Crystal record: Ti2W4MnCo (P-4m2)

This crystal was built from TiW2Mn (P4/nmm) by making a 1 + 1 superlattice of Mn and Co (100) planes ({110} on the underlying cubic axes).

Method
The geometry is from PBEsol (VASP, 500 eV cutoff) under symmetry constraints. Single-point runs followed with r2SCAN (VASP) and LDA (GPAW). Values from the machine-learned potential MACE-MPA-0 follow a separate relaxation.

Computing times, on virtual CPUs of a shared Intel Xeon server
Method | k-points | One run
PBEsol (VASP) | 9×9×7 | not given
LDA (GPAW) | 9×9×7 | 8.6 min on 4 CPUs
r2SCAN (VASP) | 9×9×7 | not given
MACE-MPA-0 | n/a | under 1 s on 1 CPU
PBEsol+DMFT (w2dynamics) | 8×8×6 | not given
One run is the wall time to compute the 8-atom cell from scratch, at fixed geometry with those k-points, plus any analysis of its bands, orbitals and charges, which differs between methods. DMFT's k-points and times are for primitive cells, which can have fewer atoms, and one run covers its bands and all the iterations of its loop.

The formation energy's elemental references include antiferromagnetic fcc Mn. The density of states is a broadened average over interpolated bands, and can be 20% or more from the value at the Fermi level itself. The spins were started parallel, and another order may lie lower.

Properties
Property | Method and value
Formation energy (eV/atom) | PBEsol gives −0.089, MACE-MPA-0 gives −0.087
Spin moment per atom (μB) | PBEsol gives 0.09, r2SCAN gives 0.19, LDA gives 0.00
Volume per atom (Å³) | PBEsol gives 14.31, MACE-MPA-0 gives 14.89
Bulk modulus (GPa) | MACE-MPA-0 gives 230
Density of states within 0.4 eV of E_F (states/eV per atom) | PBEsol gives 0.81, r2SCAN gives 0.65, LDA gives 0.83

It has no band gap in PBEsol. r2SCAN-L in the program VASP has no result, as it failed a test of convergence. Dynamical mean-field theory (PBEsol+DMFT in w2dynamics; U = 7.3 eV and J = 0.88 eV on Co d; U = 6 eV and J = 0.76 eV on Mn d; U = 3.7 eV and J = 0.57 eV on Ti d) describes the paramagnet at 600 K. Such results depend on U and J. The paramagnet is a Fermi liquid. It has a mass enhancement of 1.3 and no large unscreened d moment.

Stability
At 0 K, MACE-MPA-0 finds no imaginary vibration in a supercell of 64 atoms.

Structure
data_Ti2W4MnCo
_symmetry_space_group_name_H-M 'P-4m2'
_symmetry_Int_Tables_number 115
_cell_length_a 4.341
_cell_length_b 4.341
_cell_length_c 6.078
_cell_angle_alpha 90
_cell_angle_beta 90
_cell_angle_gamma 90
loop_
_atom_site_label
_atom_site_fract_x
_atom_site_fract_y
_atom_site_fract_z
Ti1 0.5 0 0.2685
Co1 0 0 0.5
Mn1 0.5 0.5 0.5
W1 0 0 0
W2 0.5 0.5 0
W3 0 0.5 0.2521